Computed properties of Mg2CuAg3 (R-3m)

This crystal was built from MgCu2 (Fd-3m) by replacing 75% of the Cu by Ag in an ordered pattern.

Method
VASP relaxed the cell in LDA, with PBE PAW potentials (Mg, Cu, Ag), a 500 eV cutoff, Gaussian smearing of 0.1 eV. A copy was also relaxed with the machine-learned potential PET-OMat-S.

Computing times, on virtual CPUs of a shared server
Method | k-points | Work | Runs | Total CPU time
LDA (VASP) | 10×10×10 | 5 cells of 6 atoms, relaxed | 36 | 92 min
PET-OMat-S | n/a | 5 cells of 6 atoms, relaxed, some with phonons and elastic constants | 83 | 0.5 min
This crystal was computed as one of a series. A total includes any relaxation, mostly from another method's geometry, and further runs for band edges, spin states, other properties or references, whose cells and meshes can differ.

A machine-learned potential finds that this structure, once disturbed, distorts and gains at least 7 meV per atom. The density of states is a broadened average over interpolated bands, and can be 20% or more from the value at the Fermi level itself.

Structure
{"space_group": "R-3m (No. 166, hexagonal axes)", "abc_angstrom": [5.356, 5.356, 12.211], "angles": [90, 90, 120], "sites": [["Mg", "6c", 0, 0, 0.3734], ["Ag", "9d", 0, 0.5, 0.5], ["Cu", "3a", 0, 0, 0]]}

Stability
At 0 K, PET-OMat-S finds it unstable, with imaginary vibration at the zone centre (down to 29i cm⁻¹).

Properties
Formation energy (eV/atom): LDA gives −0.105, PET-OMat-S gives −0.082
Volume per atom (Å³): LDA gives 16.85, PET-OMat-S gives 18.34
Bulk modulus (GPa): PET-OMat-S gives 71
Density of states within 0.4 eV of E_F (states/eV per atom): LDA gives 0.39

It has no band gap in LDA.